Mn2FeTe3 (R32)

The starting structure is that of MnTe (P6_3/mmc), with 1/3 of the Mn replaced by Fe in one ordered arrangement.

PBE: plane-wave DFT (VASP), gave the structure
PET-OMat-S: machine-learned potential, relaxed for itself
r2SCAN: meta-GGA DFT (VASP), at the PBE geometry

Computing times, on virtual CPUs of a shared server
Method | k-points | One run
PBE (VASP) | 6×6×6 | 3.3 min on 8 CPUs
r2SCAN (VASP) | 6×6×6 | 5.4 min on 8 CPUs
PET-OMat-S | n/a | under 1 s on 1 CPU
One run is the wall time to compute the 12-atom cell from scratch, at fixed geometry with those k-points, plus any analysis of its bands, orbitals and charges, which differs between methods.

The density of states is a broadened average over interpolated bands, and can be 20% or more from the value at the Fermi level itself. The formation energy's elemental references include antiferromagnetic fcc Mn. Bulk Mn2FeTe3 was computed with parallel spins. At its relaxed geometry under PBE, one antiparallel start ends about 50 meV per magnetic atom higher, and no other order was tried.

The crystal is trigonal (R32). Its primitive cell in POSCAR format:
Mn2FeTe3
1.0
0 4.1911 5.5418
-3.6296 -2.0955 5.5418
3.6296 -2.0955 5.5418
Mn Fe Te
4 2 6
Direct
0.5835 0.5835 0.5835
0.7525 0.7525 0.7525
0.2475 0.2475 0.2475
0.4165 0.4165 0.4165
0.9104 0.9104 0.9104
0.0896 0.0896 0.0896
0 0.6804 0.3196
0.1625 0.5 0.8375
0.3196 0 0.6804
0.5 0.8375 0.1625
0.6804 0.3196 0
0.8375 0.1625 0.5

Formation energy (eV/atom): PBE gives −0.012, PET-OMat-S gives −0.030
Spin moment per atom (μB): PBE gives 1.60, r2SCAN gives 1.84
Volume per atom (Å³): PBE gives 21.08, PET-OMat-S gives 21.59
Bulk modulus (GPa): PET-OMat-S gives 32
Density of states within 0.4 eV of E_F (states/eV per atom): PBE gives 1.01, r2SCAN gives 0.73

It has no band gap in PBE, and the states at the Fermi level are mainly Fe d and Mn d.

At 0 K, PET-OMat-S finds no imaginary vibration at the zone centre.